Relaxed structures from a DFT study of Ga on In's site in In2O3 (Ia-3); S6-symmetric In site

They can include metastable forms, forms that only their symmetry keeps from distorting, and reference structures, such as a clean host or a free molecule. Many lattices were held, and may come from another functional.

A supercell with the defect (1 Ga, 31 In and 48 O atoms, charge +2), relaxed in r2SCAN:
80
Lattice="0 0 -10.1756 0 10.1756 0 10.1756 0 0" pbc="T T T"
In 7.637 2.211 -10.12
In 2.566 2.897 -10.147
In 2.731 7.878 -10.017
Ga 0.107 0.091 -9.896
O 3.708 1.348 -9.211
O 6.544 3.751 -9.19
O 1.445 6.456 -9.198
O 8.835 8.9 -9.212
O 9.297 1.386 -8.945
O 1.372 9.246 -8.94
O 0.977 3.685 -8.822
O 8.843 6.071 -8.792
O 6.075 6.542 -8.844
O 4.17 8.789 -8.774
O 6.472 0.983 -8.743
O 3.761 4.127 -8.742
In 5.1 2.56 -7.955
In -0.001 7.625 -7.99
In 2.898 0.025 -7.636
In 2.218 5.082 -7.601
In 7.302 5.106 -7.638
In 7.976 10.142 -7.631
In 0.011 2.554 -7.297
In 5.085 7.606 -7.258
O 1.333 0.938 -6.532
O 8.842 4.119 -6.535
O 3.738 6.07 -6.492
O 9.236 8.744 -6.454
O 6.408 9.195 -6.524
O 4.108 1.429 -6.432
O 6.069 3.665 -6.432
O 0.977 6.532 -6.427
O 8.758 1.352 -6.126
O 1.43 3.731 -6.059
O 6.502 6.407 -6.07
O 3.589 8.84 -6.042
In 10.162 0.011 -5.089
In 2.565 2.21 -5.097
In 7.633 2.881 -5.111
In 0 5.079 -5.098
In 5.081 5.071 -5.088
In 7.596 7.947 -5.15
In 5.054 10.167 -5.098
In 2.521 7.297 -5.038
O 6.501 1.332 -4.151
O 3.664 3.736 -4.11
O 8.702 6.4 -4.14
O 1.386 8.834 -3.888
O 0.996 1.448 -3.754
O 5.983 8.71 -3.767
O 8.731 9.187 -3.813
O 9.212 3.646 -3.75
O 6.438 4.105 -3.668
O 4.095 6.49 -3.733
O 3.762 0.978 -3.618
O 1.311 6.067 -3.648
In 10.037 7.641 -2.974
In 5.12 2.552 -2.888
In 2.886 5.069 -2.556
In 7.979 5.06 -2.557
In 7.207 10.11 -2.636
In 2.186 0.124 -2.495
In 0.066 2.572 -2.217
In 5.073 7.591 -2.209
O 9.008 0.711 -1.683
O 9.885 9.668 -1.49
O 6.196 1.418 -1.356
O 1.369 4.105 -1.41
O 6.499 6.069 -1.419
O 3.555 9.158 -1.359
O 4.142 3.636 -1.335
O 9.291 6.56 -1.345
O 8.778 3.645 -0.996
O 3.707 6.395 -0.964
O 6.443 8.832 -0.99
O 1.365 1.31 -0.824
In 5.106 0.026 0
In 0.015 5.08 -0.002
In 5.142 5.068 -0.004
In 7.664 7.35 -0.004

A supercell with the defect (1 Ga, 63 In and 96 O atoms, charge +2), relaxed in r2SCAN:
160
Lattice="-10.1756 -10.1756 0 -10.1756 0 -10.1756 0 -10.1756 -10.1756" pbc="T T T"
In -15.235 -15.239 -20.344
Ga -10.071 -10.08 -20.056
O -11.502 -11.443 -19.352
O -14.26 -13.796 -19.008
O -16.596 -16.215 -18.914
In -13.053 -15.238 -17.815
In -12.383 -10.212 -17.784
In -10.164 -7.624 -17.464
In -15.276 -12.724 -17.448
O -16.615 -14.275 -16.668
O -13.936 -11.155 -16.67
O -8.848 -9.23 -16.733
O -16.245 -18.906 -16.613
O -14.283 -16.675 -16.613
O -11.142 -11.618 -16.591
O -11.597 -8.833 -16.29
O -18.921 -16.611 -16.233
O -13.842 -13.919 -16.226
In -12.721 -17.456 -15.28
In -15.268 -15.266 -15.267
In -10.179 -10.185 -15.259
In -7.633 -7.975 -15.261
In -10.176 -5.096 -15.269
In -17.831 -13.049 -15.219
In -12.73 -12.386 -15.242
In -15.275 -10.179 -15.247
O -13.857 -19.011 -14.324
O -16.689 -16.609 -14.293
O -11.6 -13.924 -14.286
O -8.753 -11.525 -14.29
O -13.833 -8.835 -14.298
O -11.141 -16.695 -13.92
O -16.256 -13.848 -13.907
O -14.316 -11.602 -13.901
O -9.206 -8.755 -13.94
O -11.147 -6.519 -13.928
O -13.917 -16.243 -13.844
O -19.041 -14.27 -13.824
O -8.831 -14.304 -13.836
O -11.531 -11.153 -13.828
O -6.427 -9.206 -13.832
In -15.248 -17.813 -13.07
In -10.175 -12.734 -13.056
In -2.965 -10.234 -12.811
In -17.477 -15.285 -12.735
In -12.374 -15.284 -12.731
In -13.071 -10.174 -12.718
In -7.97 -10.185 -12.722
In -12.378 -5.091 -12.725
In -10.115 -17.769 -12.382
In -15.28 -12.742 -12.386
In -5.089 -12.732 -12.374
In -10.172 -7.634 -12.388
O -11.345 -19.63 -11.85
O -8.814 -16.24 -11.584
O -13.909 -14.308 -11.608
O -6.414 -11.137 -11.592
O -11.53 -9.188 -11.607
O -8.822 -6.062 -11.602
O -11.15 -13.892 -11.518
O -9.2 -11.613 -11.522
O -16.825 -11.201 -11.545
O -14.301 -8.754 -11.521
O -3.985 -8.752 -11.533
O -6.043 -6.547 -11.523
O -11.044 -3.559 -11.512
O -11.585 -16.734 -11.162
O -3.645 -11.504 -11.161
O -8.749 -8.832 -11.16
O -11.592 -6.397 -11.159
O -16.664 -13.958 -11.145
O -6.496 -13.914 -11.139
O -13.926 -11.53 -11.148
In -10.177 -15.272 -10.16
In -12.738 -13.069 -10.182
In -7.623 -12.371 -10.17
In -10.176 -10.175 -10.191
In -5.069 -10.181 -10.17
In -15.267 -10.144 -10.176
In -12.71 -7.956 -10.179
In -7.625 -7.301 -10.178
In -10.158 -5.084 -10.187
In -5.062 -5.128 -10.187
In -12.667 -2.817 -10.175
In -7.617 -17.44 -10.145
In -2.552 -7.981 -10.12
In -17.634 -12.476 -10.023
O -8.746 -13.919 -9.2
O -11.616 -11.522 -9.242
O -16.674 -8.821 -9.207
O -6.485 -8.835 -9.207
O -13.821 -6.412 -9.209
O -3.648 -6.441 -9.188
O -8.735 -3.718 -9.196
O -0.89 -8.791 -8.934
O -8.806 -0.933 -8.931
O -9.207 -16.678 -8.817
O -11.527 -14.298 -8.757
O -14.31 -13.847 -8.842
O -16.187 -11.569 -8.794
O -6.052 -11.594 -8.812
O -8.831 -11.137 -8.761
O -13.913 -9.185 -8.756
O -11.135 -8.743 -8.844
O -9.196 -6.498 -8.836
O -6.427 -6.065 -8.754
O -11.503 -4.092 -8.782
O -3.711 -9.208 -8.737
In -10.171 -12.717 -7.995
In -15.245 -7.61 -7.973
In -5.095 -7.633 -7.957
In -10.183 -2.549 -7.969
In -12.371 -10.168 -7.654
In -7.967 -15.244 -7.616
In -7.294 -10.182 -7.629
In -17.448 -10.141 -7.638
In -7.965 -5.11 -7.615
In -2.886 -5.09 -7.631
In -10.178 -7.624 -7.296
In -5.08 -2.561 -7.272
O -11.128 -11.588 -6.47
O -13.929 -11.143 -6.543
O -8.83 -9.212 -6.488
O -1.341 -6.07 -6.524
O -11.513 -6.04 -6.525
O -6.432 -4.119 -6.512
O -9.211 -13.815 -6.41
O -6.061 -8.761 -6.426
O -4.117 -6.519 -6.428
O -9.195 -3.659 -6.446
O -11.601 -8.817 -6.071
O -8.752 -6.437 -6.06
O -3.67 -3.763 -6.076
O -6.539 -1.342 -6.086
O -6.562 -11.51 -6.015
In -12.747 -12.387 -5.166
In -10.19 -10.152 -5.093
In -7.613 -7.962 -5.1
In -2.543 -7.297 -5.096
In -10.176 -5.082 -5.092
In -5.092 -5.097 -5.084
In -7.632 -2.889 -5.081
In -5.113 -0.001 -5.115
O -6.514 -6.434 -4.111
O -1.475 -3.764 -4.139
O -8.788 -11.505 -3.896
O -11.61 -11.152 -3.816
O -4.171 -1.459 -3.784
O -9.183 -8.714 -3.733
O -3.742 -6.059 -3.662
O -6.06 -3.671 -3.743
O -6.424 -9.194 -3.625
In -10.312 -12.693 -2.979
In -5.075 -7.614 -2.883
In -7.998 -10.039 -2.494
In -7.277 -5.082 -2.538
O -10.48 -10.678 -1.472
O -3.688 -4.084 -1.414
O -6.049 -6.503 -1.332
O -8.816 -8.865 -0.813

A supercell with the defect (1 Ga, 31 In and 48 O atoms, charge +2), relaxed in HSE06:
80
Lattice="0 0 -10.1514 0 10.1514 0 10.1514 0 0" pbc="T T T"
In 5.093 0.028 -10.146
In 7.615 2.209 -10.107
In 2.562 2.893 -10.126
In 2.73 7.862 -9.986
Ga 0.108 0.099 -9.86
O 3.698 1.347 -9.185
O 6.526 3.742 -9.169
O 1.441 6.449 -9.172
O 8.799 8.864 -9.159
O 9.272 1.385 -8.93
O 1.365 9.228 -8.923
O 0.977 3.679 -8.804
O 8.822 6.054 -8.774
O 6.061 6.525 -8.82
O 6.46 0.986 -8.724
O 3.751 4.116 -8.724
O 4.156 8.77 -8.746
In 10.142 7.604 -7.965
In 5.089 2.556 -7.939
In 2.891 0.029 -7.614
In 2.213 5.073 -7.585
In 7.283 5.093 -7.622
In 7.954 10.12 -7.607
In 0.012 2.552 -7.281
In 5.074 7.589 -7.237
O 1.328 0.939 -6.515
O 8.82 4.108 -6.521
O 3.729 6.06 -6.476
O 6.392 9.173 -6.503
O 4.095 1.428 -6.418
O 6.055 3.66 -6.419
O 0.977 6.517 -6.412
O 9.215 8.727 -6.427
O 8.738 1.352 -6.115
O 1.426 3.725 -6.051
O 6.488 6.396 -6.057
O 3.578 8.822 -6.023
In 10.134 0.017 -5.071
In 2.558 2.21 -5.089
In 7.614 2.879 -5.1
In 0 5.067 -5.09
In 5.07 5.063 -5.077
In 7.577 7.934 -5.133
In 5.042 10.148 -5.088
In 2.516 7.281 -5.025
O 6.483 1.334 -4.142
O 3.655 3.732 -4.102
O 8.681 6.384 -4.131
O 1.377 8.816 -3.857
O 5.967 8.697 -3.755
O 8.71 9.164 -3.795
O 0.998 1.449 -3.747
O 9.188 3.643 -3.743
O 6.423 4.097 -3.661
O 4.085 6.478 -3.722
O 3.756 0.985 -3.616
O 1.311 6.054 -3.647
In 10.009 7.615 -2.978
In 5.107 2.553 -2.884
In 7.96 5.051 -2.551
In 7.18 10.093 -2.63
In 2.195 0.134 -2.496
In 2.881 5.061 -2.55
In 0.068 2.575 -2.214
In 5.063 7.575 -2.2
O 8.958 0.757 -1.694
O 6.164 1.416 -1.351
O 1.367 4.101 -1.408
O 6.486 6.059 -1.414
O 9.777 9.707 -1.449
O 4.13 3.636 -1.334
O 9.272 6.557 -1.343
O 3.541 9.138 -1.35
O 8.757 3.649 -0.996
O 3.701 6.387 -0.96
O 6.423 8.814 -0.986
O 1.372 1.311 -0.842
In 0.016 5.073 -0.003
In 5.13 5.059 -0.003
In 7.645 7.334 -0.002

A supercell with the defect (1 Ga, 31 In and 48 O atoms, charge +2), relaxed in PBEsol:
80
Lattice="0 0 -10.1698 0 10.1698 0 10.1698 0 0" pbc="T T T"
In 7.633 2.209 -10.119
In 2.565 2.902 -10.142
In 2.73 7.879 -10.008
Ga 0.11 0.095 -9.883
O 3.705 1.351 -9.203
O 6.537 3.75 -9.184
O 1.44 6.456 -9.191
O 8.828 8.893 -9.199
O 9.29 1.385 -8.937
O 1.369 9.241 -8.928
O 0.977 3.688 -8.816
O 8.836 6.07 -8.788
O 6.072 6.539 -8.838
O 4.167 8.79 -8.768
O 6.468 0.986 -8.74
O 3.758 4.128 -8.738
In 5.098 2.562 -7.954
In 10.166 7.622 -7.984
In 2.897 0.03 -7.629
In 2.214 5.084 -7.597
In 7.295 5.104 -7.635
In 7.972 10.139 -7.625
In 0.011 2.557 -7.29
In 5.081 7.605 -7.252
O 1.331 0.944 -6.523
O 8.835 4.118 -6.529
O 3.733 6.072 -6.484
O 6.403 9.193 -6.518
O 4.104 1.432 -6.428
O 6.065 3.668 -6.429
O 0.977 6.529 -6.422
O 9.228 8.744 -6.445
O 8.754 1.354 -6.121
O 1.427 3.734 -6.056
O 6.496 6.406 -6.068
O 3.588 8.837 -6.041
In 10.155 0.014 -5.082
In 2.562 2.211 -5.094
In 7.628 2.885 -5.107
In 5.077 5.072 -5.085
In 10.169 5.081 -5.095
In 7.59 7.948 -5.146
In 5.048 10.165 -5.096
In 2.518 7.296 -5.035
O 6.491 1.337 -4.149
O 3.662 3.739 -4.107
O 8.696 6.399 -4.138
O 1.382 8.835 -3.883
O 0.994 1.451 -3.752
O 5.979 8.709 -3.767
O 8.726 9.183 -3.805
O 9.203 3.651 -3.747
O 6.433 4.106 -3.668
O 4.09 6.49 -3.731
O 3.757 0.983 -3.62
O 1.309 6.07 -3.646
In 10.029 7.637 -2.973
In 5.114 2.556 -2.888
In 2.884 5.071 -2.554
In 7.973 5.062 -2.555
In 7.195 10.111 -2.636
In 2.183 0.13 -2.492
In 0.064 2.576 -2.214
In 5.068 7.592 -2.205
O 8.991 0.729 -1.692
O 9.854 9.693 -1.479
O 6.184 1.421 -1.355
O 1.366 4.107 -1.407
O 6.491 6.072 -1.417
O 3.555 9.157 -1.357
O 4.136 3.644 -1.335
O 9.277 6.56 -1.344
O 8.771 3.652 -0.995
O 3.704 6.397 -0.964
O 6.438 8.832 -0.991
O 1.367 1.315 -0.825
In 5.101 0.031 -0.001
In 0.012 5.081 -0.001
In 5.138 5.07 -0.003
In 7.657 7.348 -0.003
